Relaxed structures: Ag2SnSTe2

In Ag2SnSTe2, every Ag atom was replaced by Li, Na or Tl. Each began in the structure of Ag2SnSTe2, and the atoms and the lattice relaxed within its symmetry.

Ag2SnSTe2 (P3m1), relaxed in r2SCAN (our DFT code):
{"group": "P3m1", "cell": {"a": 4.074, "c": 10.165}, "sites": [["Ag", "1a", 0, 0, 0.3408], ["Ag", "1c", "2/3", "1/3", 0.6784], ["S", "1a", 0, 0, 0.829], ["Sn", "1b", "1/3", "2/3", 0.9779], ["Te", "1b", "1/3", "2/3", 0.5092], ["Te", "1c", "2/3", "1/3", 0.1648]]}

Ag2SnSTe2 (P3m1), relaxed in LDA (GPAW):
{"group": "P3m1", "cell": {"a": 3.99, "c": 9.801}, "sites": [["Ag", "1a", 0, 0, 0.341], ["Ag", "1c", "2/3", "1/3", 0.6807], ["S", "1a", 0, 0, 0.8193], ["Sn", "1b", "1/3", "2/3", 0.9759], ["Te", "1b", "1/3", "2/3", 0.5101], ["Te", "1c", "2/3", "1/3", 0.173]]}

Ag2SnSTe2 (P3m1), relaxed in rev-vdW-DF2 (CP2K):
{"group": "P3m1", "cell": {"a": 4.143, "c": 10.151}, "sites": [["Ag", "1a", 0, 0, 0.3415], ["Ag", "1c", "2/3", "1/3", 0.6808], ["S", "1a", 0, 0, 0.8193], ["Sn", "1b", "1/3", "2/3", 0.9762], ["Te", "1b", "1/3", "2/3", 0.5103], ["Te", "1c", "2/3", "1/3", 0.1718]]}

Li2SnSTe2 (P3m1), relaxed in PBEsol (our DFT code):
{"group": "P3m1", "cell": {"a": 3.89, "c": 10.477}, "sites": [["Li", "1a", 0, 0, 0.3442], ["Li", "1c", "2/3", "1/3", 0.6838], ["S", "1a", 0, 0, 0.8294], ["Sn", "1b", "1/3", "2/3", 0.9776], ["Te", "1b", "1/3", "2/3", 0.507], ["Te", "1c", "2/3", "1/3", 0.158]]}

Li2SnSTe2 (P3m1), relaxed in LDA (GPAW):
{"group": "P3m1", "cell": {"a": 3.837, "c": 10.39}, "sites": [["Li", "1a", 0, 0, 0.3436], ["Li", "1c", "2/3", "1/3", 0.6849], ["S", "1a", 0, 0, 0.8269], ["Sn", "1b", "1/3", "2/3", 0.9765], ["Te", "1b", "1/3", "2/3", 0.5076], ["Te", "1c", "2/3", "1/3", 0.1605]]}

Li2SnSTe2 (P3m1), relaxed in HSE06 (our DFT code):
{"group": "P3m1", "cell": {"a": 3.938, "c": 10.555}, "sites": [["Li", "1a", 0, 0, 0.353], ["Li", "1c", "2/3", "1/3", 0.6726], ["S", "1a", 0, 0, 0.8375], ["Sn", "1b", "1/3", "2/3", 0.9786], ["Te", "1b", "1/3", "2/3", 0.5068], ["Te", "1c", "2/3", "1/3", 0.1515]]}

Li2SnSTe2 (P3m1), relaxed in rev-vdW-DF2 (CP2K):
{"group": "P3m1", "cell": {"a": 4.009, "c": 10.488}, "sites": [["Li", "1a", 0, 0, 0.3477], ["Li", "1c", "2/3", "1/3", 0.6845], ["S", "1a", 0, 0, 0.824], ["Sn", "1b", "1/3", "2/3", 0.9779], ["Te", "1b", "1/3", "2/3", 0.5059], ["Te", "1c", "2/3", "1/3", 0.16]]}

Na2SnSTe2 (P3m1), unstable to distortion according to a learned potential, relaxed in PBEsol (our DFT code):
{"group": "P3m1", "cell": {"a": 3.993, "c": 11.754}, "sites": [["Na", "1a", 0, 0, 0.33], ["Na", "1c", "2/3", "1/3", 0.6963], ["S", "1a", 0, 0, 0.8514], ["Sn", "1b", "1/3", "2/3", 0.9787], ["Te", "1b", "1/3", "2/3", 0.5095], ["Te", "1c", "2/3", "1/3", 0.1341]]}

Na2SnSTe2 (P3m1), unstable to distortion according to a learned potential, relaxed in LDA (GPAW):
{"group": "P3m1", "cell": {"a": 3.94, "c": 11.547}, "sites": [["Na", "1a", 0, 0, 0.3307], ["Na", "1c", "2/3", "1/3", 0.6956], ["S", "1a", 0, 0, 0.8489], ["Sn", "1b", "1/3", "2/3", 0.9785], ["Te", "1b", "1/3", "2/3", 0.5098], ["Te", "1c", "2/3", "1/3", 0.1365]]}

Na2SnSTe2 (P3m1), unstable to distortion according to a learned potential, relaxed in HSE06 (our DFT code):
{"group": "P3m1", "cell": {"a": 4.016, "c": 11.835}, "sites": [["Na", "1a", 0, 0, 0.3344], ["Na", "1c", "2/3", "1/3", 0.6916], ["S", "1a", 0, 0, 0.8536], ["Sn", "1b", "1/3", "2/3", 0.979], ["Te", "1b", "1/3", "2/3", 0.5093], ["Te", "1c", "2/3", "1/3", 0.1321]]}

Tl2SnSTe2 (P3m1), unstable to distortion according to a learned potential, relaxed in PBEsol (our DFT code):
{"group": "P3m1", "cell": {"a": 4.266, "c": 10.879}, "sites": [["S", "1a", 0, 0, 0.8478], ["Sn", "1b", "1/3", "2/3", 0.9772], ["Te", "1b", "1/3", "2/3", 0.5087], ["Te", "1c", "2/3", "1/3", 0.1409], ["Tl", "1a", 0, 0, 0.3361], ["Tl", "1c", "2/3", "1/3", 0.6893]]}

Tl2SnSTe2 (P3m1), unstable to distortion according to a learned potential, relaxed in LDA (GPAW):
{"group": "P3m1", "cell": {"a": 4.238, "c": 10.587}, "sites": [["S", "1a", 0, 0, 0.8462], ["Sn", "1b", "1/3", "2/3", 0.977], ["Te", "1b", "1/3", "2/3", 0.5076], ["Te", "1c", "2/3", "1/3", 0.1447], ["Tl", "1a", 0, 0, 0.3356], ["Tl", "1c", "2/3", "1/3", 0.6889]]}

Tl2SnSTe2 (P3m1), unstable to distortion according to a learned potential, relaxed in HSE06 (our DFT code):
{"group": "P3m1", "cell": {"a": 4.267, "c": 11.612}, "sites": [["S", "1a", 0, 0, 0.8508], ["Sn", "1b", "1/3", "2/3", 0.969], ["Te", "1b", "1/3", "2/3", 0.5267], ["Te", "1c", "2/3", "1/3", 0.1134], ["Tl", "1a", 0, 0, 0.3506], ["Tl", "1c", "2/3", "1/3", 0.6894]]}

Tl2SnSTe2 (P3m1), unstable to distortion according to a learned potential, relaxed in rev-vdW-DF2 (CP2K):
{"group": "P3m1", "cell": {"a": 4.384, "c": 11.082}, "sites": [["S", "1a", 0, 0, 0.848], ["Sn", "1b", "1/3", "2/3", 0.9803], ["Te", "1b", "1/3", "2/3", 0.4991], ["Te", "1c", "2/3", "1/3", 0.1472], ["Tl", "1a", 0, 0, 0.3353], ["Tl", "1c", "2/3", "1/3", 0.6901]]}

Na2SnSTe2 (P3m1), held on the lattice of Ag2SnSTe2, relaxed in r2SCAN (our DFT code):
{"group": "P3m1", "cell": {"a": 4.073, "c": 10.165}, "sites": [["Na", "1a", 0, 0, 0.3372], ["Na", "1c", "2/3", "1/3", 0.6896], ["S", "1a", 0, 0, 0.8405], ["Sn", "1b", "1/3", "2/3", 0.977], ["Te", "1b", "1/3", "2/3", 0.5096], ["Te", "1c", "2/3", "1/3", 0.1461]]}

Na2SnSTe2 (P3m1), held on the lattice of Ag2SnSTe2, relaxed in PBEsol (our DFT code):
{"group": "P3m1", "cell": {"a": 4.03, "c": 9.932}, "sites": [["Na", "1a", 0, 0, 0.3367], ["Na", "1c", "2/3", "1/3", 0.6908], ["S", "1a", 0, 0, 0.8378], ["Sn", "1b", "1/3", "2/3", 0.9761], ["Te", "1b", "1/3", "2/3", 0.5101], ["Te", "1c", "2/3", "1/3", 0.1485]]}

Na2SnSTe2 (P3m1), held on the lattice of Ag2SnSTe2, relaxed in LDA (GPAW):
{"group": "P3m1", "cell": {"a": 3.99, "c": 9.799}, "sites": [["Na", "1a", 0, 0, 0.3374], ["Na", "1c", "2/3", "1/3", 0.6903], ["S", "1a", 0, 0, 0.8359], ["Sn", "1b", "1/3", "2/3", 0.9761], ["Te", "1b", "1/3", "2/3", 0.5101], ["Te", "1c", "2/3", "1/3", 0.1501]]}

Na2SnSTe2 (P3m1), held on the lattice of Ag2SnSTe2, relaxed in HSE06 (our DFT code):
{"group": "P3m1", "cell": {"a": 4.024, "c": 10.443}, "sites": [["Na", "1a", 0, 0, 0.3371], ["Na", "1c", "2/3", "1/3", 0.6885], ["S", "1a", 0, 0, 0.8439], ["Sn", "1b", "1/3", "2/3", 0.9777], ["Te", "1b", "1/3", "2/3", 0.5094], ["Te", "1c", "2/3", "1/3", 0.1434]]}
